Relaxed structures: ScNb4Fe5

A uniaxial stress strained ScNb4Fe5 along [100]. Positive strain is tensile. The atoms and the rest of the lattice relaxed, so that the only stress is the imposed one.

ScNb4Fe5 (P4/mmm), -1.2% uniaxial strain along [100], spin-polarized, relaxed in PBEsol (VASP):
{"group": "Pmmm", "cell": {"a": 2.99, "b": 3.039, "c": 15.307}, "sites": [["Fe", "1h", 0.5, 0.5, 0.5], ["Fe", "2t", 0.5, 0.5, 0.109], ["Fe", "2t", 0.5, 0.5, 0.3006], ["Nb", "2q", 0, 0, 0.2009], ["Nb", "2q", 0, 0, 0.4004], ["Sc", "1a", 0, 0, 0]]}

ScNb4Fe5 (P4/mmm), +1.2% uniaxial strain along [100], spin-polarized, relaxed in PBEsol (VASP):
{"group": "Pmmm", "cell": {"a": 3.013, "b": 3.062, "c": 15.194}, "sites": [["Fe", "1h", 0.5, 0.5, 0.5], ["Fe", "2t", 0.5, 0.5, 0.1094], ["Fe", "2t", 0.5, 0.5, 0.3011], ["Nb", "2q", 0, 0, 0.2013], ["Nb", "2q", 0, 0, 0.4007], ["Sc", "1a", 0, 0, 0]]}

ScNb4Fe5 (P4/mmm), +2.4% uniaxial strain along [100], spin-polarized, relaxed in PBEsol (VASP):
{"group": "Pmmm", "cell": {"a": 3.001, "b": 3.099, "c": 15.139}, "sites": [["Fe", "1h", 0.5, 0.5, 0.5], ["Fe", "2t", 0.5, 0.5, 0.1097], ["Fe", "2t", 0.5, 0.5, 0.3014], ["Nb", "2q", 0, 0, 0.2014], ["Nb", "2q", 0, 0, 0.4008], ["Sc", "1a", 0, 0, 0]]}

ScNb4Fe5 (P4/mmm), +2.4% uniaxial strain along [100], other dimensions held, spin-polarized, relaxed in PBEsol (VASP):
{"group": "Pmmm", "cell": {"a": 3.026, "b": 3.099, "c": 15.249}, "sites": [["Fe", "1h", 0.5, 0.5, 0.5], ["Fe", "2t", 0.5, 0.5, 0.1107], ["Fe", "2t", 0.5, 0.5, 0.3018], ["Nb", "2q", 0, 0, 0.2018], ["Nb", "2q", 0, 0, 0.401], ["Sc", "1a", 0, 0, 0]]}
